Relaxed structures: CdHgSSe

Hydrostatic pressure was applied to CdHgSSe. The atoms and the lattice relaxed at each pressure.

CdHgSSe (R3m), at 1 GPa, relaxed in PBEsol (VASP):
{"group": "R3m", "cell": {"a": 4.21, "c": 20.639}, "sites": [["Cd", "3a", 0, 0, 0.9958], ["Hg", "3a", 0, 0, 0.5042], ["S", "3a", 0, 0, 0.6268], ["Se", "3a", 0, 0, 0.1233]]}

CdHgSSe (R3m), at 2 GPa, relaxed in PBEsol (VASP):
{"group": "R3m", "cell": {"a": 4.188, "c": 20.532}, "sites": [["Cd", "3a", 0, 0, 0.0043], ["Hg", "3a", 0, 0, 0.4957], ["S", "3a", 0, 0, 0.3731], ["Se", "3a", 0, 0, 0.8769]]}

CdHgSSe (R3m), at 4 GPa, relaxed in PBEsol (VASP):
{"group": "R3m", "cell": {"a": 4.148, "c": 20.335}, "sites": [["Cd", "3a", 0, 0, 0.0045], ["Hg", "3a", 0, 0, 0.4955], ["S", "3a", 0, 0, 0.3729], ["Se", "3a", 0, 0, 0.8771]]}
